Relaxed structures: SnSi8C

Hydrostatic pressure was applied to SnSi8C. The atoms and the lattice relaxed at each pressure.

SnSi8C (R3m), unstable to distortion according to a learned potential, relaxed in PBEsol (VASP):
{"group": "R3m", "cell": {"a": 3.769, "c": 46.938}, "sites": [["C", "3a", 0, 0, 0.4974], ["Si", "3a", 0, 0, 0.1036], ["Si", "3a", 0, 0, 0.1535], ["Si", "3a", 0, 0, 0.302], ["Si", "3a", 0, 0, 0.3521], ["Si", "3a", 0, 0, 0.5374], ["Si", "3a", 0, 0, 0.7028], ["Si", "3a", 0, 0, 0.753], ["Si", "3a", 0, 0, 0.9514], ["Sn", "3a", 0, 0, 0.8967]]}

SnSi8C (R3m), unstable to distortion according to a learned potential, relaxed in LDA (CP2K):
{"group": "R3m", "cell": {"a": 3.737, "c": 46.426}, "sites": [["C", "3a", 0, 0, 0.502], ["Si", "3a", 0, 0, 0.0489], ["Si", "3a", 0, 0, 0.2471], ["Si", "3a", 0, 0, 0.2973], ["Si", "3a", 0, 0, 0.4618], ["Si", "3a", 0, 0, 0.648], ["Si", "3a", 0, 0, 0.6983], ["Si", "3a", 0, 0, 0.8464], ["Si", "3a", 0, 0, 0.8965], ["Sn", "3a", 0, 0, 0.1036]]}

SnSi8C (R3m), at 3 GPa, relaxed in r2SCAN (VASP):
{"group": "R3m", "cell": {"a": 3.745, "c": 46.516}, "sites": [["C", "3a", 0, 0, 0.5024], ["Si", "3a", 0, 0, 0.0485], ["Si", "3a", 0, 0, 0.2471], ["Si", "3a", 0, 0, 0.2973], ["Si", "3a", 0, 0, 0.4621], ["Si", "3a", 0, 0, 0.6479], ["Si", "3a", 0, 0, 0.698], ["Si", "3a", 0, 0, 0.8467], ["Si", "3a", 0, 0, 0.8966], ["Sn", "3a", 0, 0, 0.1032]]}

SnSi8C (R3m), at 3 GPa, relaxed in PBEsol (VASP):
{"group": "R3m", "cell": {"a": 3.722, "c": 46.593}, "sites": [["C", "3a", 0, 0, 0.503], ["Si", "3a", 0, 0, 0.0486], ["Si", "3a", 0, 0, 0.247], ["Si", "3a", 0, 0, 0.297], ["Si", "3a", 0, 0, 0.4629], ["Si", "3a", 0, 0, 0.6479], ["Si", "3a", 0, 0, 0.6978], ["Si", "3a", 0, 0, 0.8465], ["Si", "3a", 0, 0, 0.8963], ["Sn", "3a", 0, 0, 0.103]]}

SnSi8C (R3m), at 3 GPa, relaxed in LDA (CP2K):
{"group": "R3m", "cell": {"a": 3.694, "c": 46.079}, "sites": [["C", "3a", 0, 0, 0.4977], ["Si", "3a", 0, 0, 0.1036], ["Si", "3a", 0, 0, 0.1535], ["Si", "3a", 0, 0, 0.3018], ["Si", "3a", 0, 0, 0.3519], ["Si", "3a", 0, 0, 0.538], ["Si", "3a", 0, 0, 0.7028], ["Si", "3a", 0, 0, 0.7529], ["Si", "3a", 0, 0, 0.9511], ["Sn", "3a", 0, 0, 0.8966]]}

SnSi8C (R3m), at 6 GPa, relaxed in r2SCAN (VASP):
{"group": "R3m", "cell": {"a": 3.705, "c": 46.205}, "sites": [["C", "3a", 0, 0, 0.5027], ["Si", "3a", 0, 0, 0.0486], ["Si", "3a", 0, 0, 0.2471], ["Si", "3a", 0, 0, 0.2972], ["Si", "3a", 0, 0, 0.4623], ["Si", "3a", 0, 0, 0.6479], ["Si", "3a", 0, 0, 0.6979], ["Si", "3a", 0, 0, 0.8467], ["Si", "3a", 0, 0, 0.8965], ["Sn", "3a", 0, 0, 0.103]]}

SnSi8C (R3m), at 6 GPa, relaxed in PBEsol (VASP):
{"group": "R3m", "cell": {"a": 3.677, "c": 46.348}, "sites": [["C", "3a", 0, 0, 0.4966], ["Si", "3a", 0, 0, 0.1039], ["Si", "3a", 0, 0, 0.1535], ["Si", "3a", 0, 0, 0.3023], ["Si", "3a", 0, 0, 0.3521], ["Si", "3a", 0, 0, 0.5368], ["Si", "3a", 0, 0, 0.7032], ["Si", "3a", 0, 0, 0.753], ["Si", "3a", 0, 0, 0.9514], ["Sn", "3a", 0, 0, 0.8973]]}

SnSi8C (R3m), at 6 GPa, relaxed in LDA (CP2K):
{"group": "R3m", "cell": {"a": 3.653, "c": 45.802}, "sites": [["C", "3a", 0, 0, 0.5026], ["Si", "3a", 0, 0, 0.0489], ["Si", "3a", 0, 0, 0.2471], ["Si", "3a", 0, 0, 0.2971], ["Si", "3a", 0, 0, 0.4622], ["Si", "3a", 0, 0, 0.6481], ["Si", "3a", 0, 0, 0.698], ["Si", "3a", 0, 0, 0.8465], ["Si", "3a", 0, 0, 0.8963], ["Sn", "3a", 0, 0, 0.1031]]}

SnSi8C (R3m), at 9 GPa, relaxed in r2SCAN (VASP):
{"group": "R3m", "cell": {"a": 3.668, "c": 45.943}, "sites": [["C", "3a", 0, 0, 0.497], ["Si", "3a", 0, 0, 0.1036], ["Si", "3a", 0, 0, 0.1533], ["Si", "3a", 0, 0, 0.3022], ["Si", "3a", 0, 0, 0.3521], ["Si", "3a", 0, 0, 0.5375], ["Si", "3a", 0, 0, 0.7029], ["Si", "3a", 0, 0, 0.7529], ["Si", "3a", 0, 0, 0.9514], ["Sn", "3a", 0, 0, 0.8972]]}

SnSi8C (R3m), at 9 GPa, relaxed in PBEsol (VASP):
{"group": "R3m", "cell": {"a": 3.634, "c": 46.172}, "sites": [["C", "3a", 0, 0, 0.4963], ["Si", "3a", 0, 0, 0.104], ["Si", "3a", 0, 0, 0.1535], ["Si", "3a", 0, 0, 0.3025], ["Si", "3a", 0, 0, 0.3521], ["Si", "3a", 0, 0, 0.5364], ["Si", "3a", 0, 0, 0.7033], ["Si", "3a", 0, 0, 0.7529], ["Si", "3a", 0, 0, 0.9514], ["Sn", "3a", 0, 0, 0.8976]]}

SnSi8C (R3m), at 9 GPa, relaxed in LDA (CP2K):
{"group": "R3m", "cell": {"a": 3.615, "c": 45.593}, "sites": [["C", "3a", 0, 0, 0.4971], ["Si", "3a", 0, 0, 0.1038], ["Si", "3a", 0, 0, 0.1535], ["Si", "3a", 0, 0, 0.3021], ["Si", "3a", 0, 0, 0.3519], ["Si", "3a", 0, 0, 0.5375], ["Si", "3a", 0, 0, 0.703], ["Si", "3a", 0, 0, 0.7528], ["Si", "3a", 0, 0, 0.9511], ["Sn", "3a", 0, 0, 0.8971]]}
